Relaxed structures: Mo

The outermost plane of Mo on both faces of a (111) film of Mo was replaced by Nb, In or Au. The film has 14 atoms in its cell. They relaxed, at the in-plane lattice that an earlier step gave it.

A (111) film of Mo, about 13 Å thick, relaxed in PBE (GPAW):
14
Lattice="4.471 0 0 -2.2355 3.872 0 0 0 24.8643" pbc="T T F"
Mo 0 2.581 6.772
Mo 2.236 1.291 7.496
Mo 0 0 8.224
Mo 0 2.581 9.244
Mo 2.236 1.291 10.126
Mo 0 0 11.065
Mo 0 2.581 11.961
Mo 2.236 1.291 12.904
Mo 0 0 13.799
Mo 0 2.581 14.738
Mo 2.236 1.291 15.62
Mo 0 0 16.64
Mo 0 2.581 17.368
Mo 2.236 1.291 18.093

A (111) film of Mo, about 13 Å thick, with Nb for the outermost Mo, relaxed in PBE (GPAW):
14
Lattice="4.471 0 0 -2.2355 3.872 0 0 0 24.3404" pbc="T T F"
Nb 0 2.581 6.396
Mo 2.236 1.291 7.257
Mo 0 0 7.96
Mo 0 2.581 9
Mo 2.236 1.291 9.862
Mo 0 0 10.816
Mo 0 2.581 11.688
Mo 2.236 1.291 12.653
Mo 0 0 13.525
Mo 0 2.581 14.478
Mo 2.236 1.291 15.34
Mo 0 0 16.381
Mo 0 2.581 17.084
Nb 2.236 1.291 17.944

A (111) film of Mo, about 13 Å thick, with In for the outermost Mo, relaxed in PBE (GPAW):
14
Lattice="4.471 0 0 -2.2355 3.872 0 0 0 24.3404" pbc="T T F"
In 0 2.581 6.038
Mo 2.236 1.291 7.35
Mo 0 0 7.979
Mo 0 2.581 9.031
Mo 2.236 1.291 9.859
Mo 0 0 10.787
Mo 0 2.581 11.715
Mo 2.236 1.291 12.625
Mo 0 0 13.554
Mo 0 2.581 14.481
Mo 2.236 1.291 15.31
Mo 0 0 16.362
Mo 0 2.581 16.991
In 2.236 1.291 18.303

A (111) film of Mo, about 13 Å thick, with Au for the outermost Mo, relaxed in PBE (GPAW):
14
Lattice="4.471 0 0 -2.2355 3.872 0 0 0 24.3404" pbc="T T F"
Au 0 2.581 6.169
Mo 2.236 1.291 7.345
Mo 0 0 8.07
Mo 0 2.581 8.986
Mo 2.236 1.291 9.855
Mo 0 0 10.797
Mo 0 2.581 11.717
Mo 2.236 1.291 12.624
Mo 0 0 13.544
Mo 0 2.581 14.486
Mo 2.236 1.291 15.355
Mo 0 0 16.271
Mo 0 2.581 16.995
Au 2.236 1.291 18.172
